Relaxed structures: Sc2InN3

One point defect at a time was put into Sc2InN3: Sc vacancy; In vacancy. The perfect cell has 30 atoms. Its lattice was held, and the atoms relaxed.

A neutral Sc vacancy in Sc2InN3 (I4/mmm), 30-atom cell, spin-polarized, relaxed in r2SCAN (VASP):
{"group": "I4", "cell": {"a": 7.206, "c": 13.753}, "sites": [["In", "2a", 0, 0, 0.0046], ["In", "8c", 0.0981, 0.2946, 0.5033], ["N", "2a", 0, 0, 0.1684], ["N", "2a", 0, 0, 0.4861], ["N", "2a", 0, 0, 0.8411], ["N", "8c", 0.1021, 0.3016, 0.9998], ["N", "8c", 0.1043, 0.3009, 0.3285], ["N", "8c", 0.1059, 0.3209, 0.6712], ["Sc", "2a", 0, 0, 0.329], ["Sc", "8c", 0.0978, 0.2979, 0.8303], ["Sc", "8c", 0.1133, 0.3036, 0.1676]]}

A neutral Sc vacancy in Sc2InN3 (I4/mmm), 30-atom cell, spin-polarized, relaxed in PBEsol (Quantum ESPRESSO):
{"group": "I4", "cell": {"a": 7.153, "c": 13.663}, "sites": [["In", "2a", 0, 0, 0.0033], ["In", "8c", 0.0984, 0.2948, 0.5035], ["N", "2a", 0, 0, 0.1691], ["N", "2a", 0, 0, 0.4858], ["N", "2a", 0, 0, 0.8406], ["N", "8c", 0.1024, 0.3028, 0.0001], ["N", "8c", 0.1049, 0.3008, 0.3276], ["N", "8c", 0.1067, 0.3221, 0.6722], ["Sc", "2a", 0, 0, 0.3288], ["Sc", "8c", 0.0972, 0.2963, 0.8301], ["Sc", "8c", 0.1129, 0.3036, 0.1676]]}

A neutral In vacancy in Sc2InN3 (I4/mmm), 30-atom cell, spin-polarized, relaxed in r2SCAN (VASP):
{"group": "I4/m", "cell": {"a": 7.206, "c": 13.753}, "sites": [["In", "8h", 0.1165, 0.3044, 0.5], ["N", "2b", 0, 0, 0.5], ["N", "4e", 0, 0, 0.1773], ["N", "8h", 0.1079, 0.3215, 0], ["N", "16i", 0.104, 0.3007, 0.329], ["Sc", "4e", 0, 0, 0.3337], ["Sc", "16i", 0.0973, 0.2947, 0.1665]]}

A neutral In vacancy in Sc2InN3 (I4/mmm), 30-atom cell, spin-polarized, relaxed in PBEsol (Quantum ESPRESSO) (doubtful):
{"group": "I4/m", "cell": {"a": 7.153, "c": 13.663}, "sites": [["In", "8h", 0.1165, 0.3038, 0.5], ["N", "2b", 0, 0, 0.5], ["N", "4e", 0, 0, 0.1773], ["N", "8h", 0.1072, 0.3223, 0], ["N", "16i", 0.1037, 0.3003, 0.3276], ["Sc", "4e", 0, 0, 0.3334], ["Sc", "16i", 0.0976, 0.2951, 0.1665]]}
